Crystal record: Ag2MnNiF7 (Imma)

The starting structure is that of Ag2NiFeF7 (Imma), with Fe replaced by Mn.

Method
VASP relaxed the atoms and the lattice in PBE+U, with PBE PAW potentials (F, Mn_pv, Ni_pv, Ag), a 520 eV cutoff, Gaussian smearing of 0.05 eV, U = 3.9 eV on Mn d, U = 6.2 eV on Ni d and 4×4×4 k-points along the computed cell's own vectors. r2SCAN was run once at that geometry, with no U, from the same starting spins. The spins are collinear and spin–orbit coupling is left out, so no moment has an orbital part. An atom's moment is the part within a sphere round it, so the atoms' moments needn't add up to the cell's. In a test, such moments on V to Ni lay typically 0.2 to 0.4 μB from measured ordered moments. In a test, a search of spin orders like the one below ended with antiparallel spins for three in four known antiferromagnets, and with parallel ones for seven in eight ferromagnets.

Computing times, on virtual CPUs of a shared server
Method | k-points | Work | Runs | Total CPU time
PBE+U (VASP) | 4×4×4 | 1 cell of 22 atoms, relaxed | 8 | 10 h
r2SCAN (VASP) | 4×4×4 | 1 cell of 22 atoms, fixed geometry | 1 | 2.3 h
A total includes any relaxation, mostly from another method's geometry, and further runs for band edges, spin states, other properties or references, whose cells and meshes can differ.

The PBE+U formation energy is against the pure elements, each relaxed by the same method but with no U on Mn or Ni. It includes the fitted corrections of Wang et al. (2021) that the Materials Project uses: −0.462 eV for each F, −1.668 eV for each Mn and −2.541 eV for each Ni. In a test on known compounds, such values lay typically 0.05 eV per atom from measured enthalpies, and over 0.18 in one case of ten. It doesn't show whether the crystal is stable against other compounds.

Results
Property | Method and value
Net spin moment of the 22-atom cell | PBE+U gives 12.00 μB, r2SCAN gives 12.00 μB
Formation energy | PBE+U gives −2.099 eV/atom
Volume | PBE+U gives 13.83 Å³ per atom

In PBE+U the state given has parallel spins, and a gap at the computed k-points. Its spins started with sizes of 5 μB on Mn and 1 μB on Ni. The crystal was first relaxed from a start with parallel spins, and two other patterns of signs were then tried at that geometry. The first state is the one given. The nearest other had antiparallel spins that don't cancel, with a net moment of 8.00 μB for this cell, and lay 7 meV per atom of Mn or Ni above it. So small a difference leaves the true order open. The relaxation kept the symmetry of the atoms and their starting spins. Any distortions of under 0.02 Å were then averaged out.

Structure
The crystal is orthorhombic, Imma (No. 74), with a = 7.760 Å, b = 10.293 Å, c = 7.619 Å. These and the sites are of the conventional cell, and the computed one has 22 atoms.

Element | Site | Position | Spin moment in PBE+U (μB) | Spin moment in r2SCAN (μB)
F | 8h | 0, 0.0984, 0.7267 | 0.02 | 0.03
F | 16j | 0.3068, 0.1198, 0.0814 | 0.01 | 0.03
F | 4e | 0, 1/4, 0.1455 | 0.09 | 0.11
Mn | 4c | 1/4, 1/4, 1/4 | 3.89 | 3.83
Ni | 4b | 0, 0, 1/2 | 1.84 | 1.74
Ag | 4a | 0, 0, 0 | −0.01 | 0.00
Ag | 4d | 1/4, 1/4, 3/4 | 0.00 | 0.00